Relaxed structures: La4Ge2SSe

Hydrostatic pressure was applied to La4Ge2SSe. The atoms and the lattice relaxed at each pressure.

La4Ge2SSe (Cmmm), relaxed in HSE06:
{"group": "Cmmm", "cell": {"a": 8.68, "b": 12.212, "c": 4.327}, "sites": [["Ge", "4f", 0.25, 0.25, 0.5], ["La", "4h", 0.2442, 0.5, 0.5], ["La", "4i", 0, 0.2522, 0], ["S", "2b", 0, 0.5, 0], ["Se", "2a", 0, 0, 0]]}

La4Ge2SSe (Cmmm), at 0.5 GPa, relaxed in r2SCAN:
{"group": "Cmmm", "cell": {"a": 8.676, "b": 12.227, "c": 4.335}, "sites": [["Ge", "4f", 0.25, 0.25, 0.5], ["La", "4h", 0.2443, 0.5, 0.5], ["La", "4i", 0, 0.2523, 0], ["S", "2b", 0, 0.5, 0], ["Se", "2a", 0, 0, 0]]}

La4Ge2SSe (Cmmm), at 0.5 GPa, relaxed in PBEsol:
{"group": "Cmmm", "cell": {"a": 8.524, "b": 12.06, "c": 4.262}, "sites": [["Ge", "4f", 0.25, 0.25, 0.5], ["La", "4h", 0.2438, 0.5, 0.5], ["La", "4i", 0, 0.2524, 0], ["S", "2b", 0, 0.5, 0], ["Se", "2a", 0, 0, 0]]}

La4Ge2SSe (Cmmm), at 0.5 GPa, relaxed in HSE06:
{"group": "Cmmm", "cell": {"a": 8.655, "b": 12.183, "c": 4.317}, "sites": [["Ge", "4f", 0.25, 0.25, 0.5], ["La", "4h", 0.2442, 0.5, 0.5], ["La", "4i", 0, 0.2522, 0], ["S", "2b", 0, 0.5, 0], ["Se", "2a", 0, 0, 0]]}

La4Ge2SSe (Cmmm), at 1 GPa, relaxed in r2SCAN:
{"group": "Cmmm", "cell": {"a": 8.654, "b": 12.2, "c": 4.324}, "sites": [["Ge", "4f", 0.25, 0.25, 0.5], ["La", "4h", 0.2442, 0.5, 0.5], ["La", "4i", 0, 0.2523, 0], ["S", "2b", 0, 0.5, 0], ["Se", "2a", 0, 0, 0]]}

La4Ge2SSe (Cmmm), at 1 GPa, relaxed in PBEsol:
{"group": "Cmmm", "cell": {"a": 8.504, "b": 12.033, "c": 4.252}, "sites": [["Ge", "4f", 0.25, 0.25, 0.5], ["La", "4h", 0.2437, 0.5, 0.5], ["La", "4i", 0, 0.2524, 0], ["S", "2b", 0, 0.5, 0], ["Se", "2a", 0, 0, 0]]}

La4Ge2SSe (Cmmm), at 1 GPa, relaxed in HSE06:
{"group": "Cmmm", "cell": {"a": 8.634, "b": 12.156, "c": 4.306}, "sites": [["Ge", "4f", 0.25, 0.25, 0.5], ["La", "4h", 0.2442, 0.5, 0.5], ["La", "4i", 0, 0.2522, 0], ["S", "2b", 0, 0.5, 0], ["Se", "2a", 0, 0, 0]]}

La4Ge2SSe (Cmmm), at 2 GPa, relaxed in r2SCAN:
{"group": "Cmmm", "cell": {"a": 8.612, "b": 12.147, "c": 4.304}, "sites": [["Ge", "4f", 0.25, 0.25, 0.5], ["La", "4h", 0.2442, 0.5, 0.5], ["La", "4i", 0, 0.2523, 0], ["S", "2b", 0, 0.5, 0], ["Se", "2a", 0, 0, 0]]}

La4Ge2SSe (Cmmm), at 2 GPa, relaxed in PBEsol:
{"group": "Cmmm", "cell": {"a": 8.465, "b": 11.983, "c": 4.233}, "sites": [["Ge", "4f", 0.25, 0.25, 0.5], ["La", "4h", 0.2437, 0.5, 0.5], ["La", "4i", 0, 0.2524, 0], ["S", "2b", 0, 0.5, 0], ["Se", "2a", 0, 0, 0]]}

La4Ge2SSe (Cmmm), at 2 GPa, relaxed in HSE06:
{"group": "Cmmm", "cell": {"a": 8.595, "b": 12.103, "c": 4.285}, "sites": [["Ge", "4f", 0.25, 0.25, 0.5], ["La", "4h", 0.2441, 0.5, 0.5], ["La", "4i", 0, 0.2522, 0], ["S", "2b", 0, 0.5, 0], ["Se", "2a", 0, 0, 0]]}
